Relaxed structures: NaNCO

In NaNCO, every C atom was replaced by Si or Ge. Each began in the structure of NaNCO, and the atoms and the lattice relaxed within its symmetry.

NaNCO (R3m), relaxed in WC (GPAW):
{"group": "R3m", "cell": {"a": 3.641, "c": 15.087}, "sites": [["C", "3a", 0, 0, 0.9993], ["N", "3a", 0, 0, 0.0782], ["Na", "3a", 0, 0, 0.4941], ["O", "3a", 0, 0, 0.9183]]}

NaNCO (R3m), relaxed in SCAN (VASP):
{"group": "R3m", "cell": {"a": 3.529, "c": 15.047}, "sites": [["C", "3a", 0, 0, 0.9987], ["N", "3a", 0, 0, 0.0773], ["Na", "3a", 0, 0, 0.4964], ["O", "3a", 0, 0, 0.9176]]}

NaNCO (R3m), relaxed in vdW-DF2 (SIESTA):
{"group": "R3m", "cell": {"a": 3.608, "c": 15.268}, "sites": [["C", "3a", 0, 0, 0.0014], ["N", "3a", 0, 0, 0.9216], ["Na", "3a", 0, 0, 0.5032], ["O", "3a", 0, 0, 0.0838]]}

NaNSiO (R3m), unstable to distortion according to a learned potential, relaxed in r2SCAN (VASP):
{"group": "R3m", "cell": {"a": 3.625, "c": 17.234}, "sites": [["N", "3a", 0, 0, 0.9105], ["Na", "3a", 0, 0, 0.5065], ["O", "3a", 0, 0, 0.0914], ["Si", "3a", 0, 0, 0.0016]]}

NaNSiO (R3m), unstable to distortion according to a learned potential, relaxed in PBEsol (Quantum ESPRESSO):
{"group": "R3m", "cell": {"a": 3.59, "c": 17.451}, "sites": [["N", "3a", 0, 0, 0.9111], ["Na", "3a", 0, 0, 0.5064], ["O", "3a", 0, 0, 0.0909], ["Si", "3a", 0, 0, 0.0017]]}

NaNSiO (R3m), unstable to distortion according to a learned potential, relaxed in WC (GPAW):
{"group": "R3m", "cell": {"a": 3.591, "c": 17.496}, "sites": [["N", "3a", 0, 0, 0.911], ["Na", "3a", 0, 0, 0.5063], ["O", "3a", 0, 0, 0.091], ["Si", "3a", 0, 0, 0.0016]]}

NaNSiO (R3m), unstable to distortion according to a learned potential, relaxed in SCAN (VASP):
{"group": "R3m", "cell": {"a": 3.587, "c": 17.236}, "sites": [["N", "3a", 0, 0, 0.9108], ["Na", "3a", 0, 0, 0.5062], ["O", "3a", 0, 0, 0.0913], ["Si", "3a", 0, 0, 0.0016]]}

NaNSiO (R3m), unstable to distortion according to a learned potential, relaxed in vdW-DF2 (SIESTA):
{"group": "R3m", "cell": {"a": 3.731, "c": 17.388}, "sites": [["N", "3a", 0, 0, 0.0905], ["Na", "3a", 0, 0, 0.494], ["O", "3a", 0, 0, 0.9071], ["Si", "3a", 0, 0, 0.9984]]}

NaNGeO (R3m), unstable to distortion according to a learned potential, relaxed in PBEsol (Quantum ESPRESSO):
{"group": "R3m", "cell": {"a": 3.717, "c": 17.575}, "sites": [["Ge", "3a", 0, 0, 0.0011], ["N", "3a", 0, 0, 0.907], ["Na", "3a", 0, 0, 0.5058], ["O", "3a", 0, 0, 0.0961]]}

NaNGeO (R3m), unstable to distortion according to a learned potential, relaxed in WC (GPAW):
{"group": "R3m", "cell": {"a": 3.72, "c": 17.677}, "sites": [["Ge", "3a", 0, 0, 0.0012], ["N", "3a", 0, 0, 0.9063], ["Na", "3a", 0, 0, 0.5054], ["O", "3a", 0, 0, 0.0971]]}

NaNGeO (R3m), unstable to distortion according to a learned potential, relaxed in SCAN (VASP):
{"group": "R3m", "cell": {"a": 3.689, "c": 17.417}, "sites": [["Ge", "3a", 0, 0, 0.0012], ["N", "3a", 0, 0, 0.9067], ["Na", "3a", 0, 0, 0.505], ["O", "3a", 0, 0, 0.0971]]}

NaNGeO (R3m), unstable to distortion according to a learned potential, relaxed in vdW-DF2 (SIESTA):
{"group": "R3m", "cell": {"a": 3.846, "c": 17.667}, "sites": [["Ge", "3a", 0, 0, 0.0014], ["N", "3a", 0, 0, 0.9051], ["Na", "3a", 0, 0, 0.5038], ["O", "3a", 0, 0, 0.0997]]}
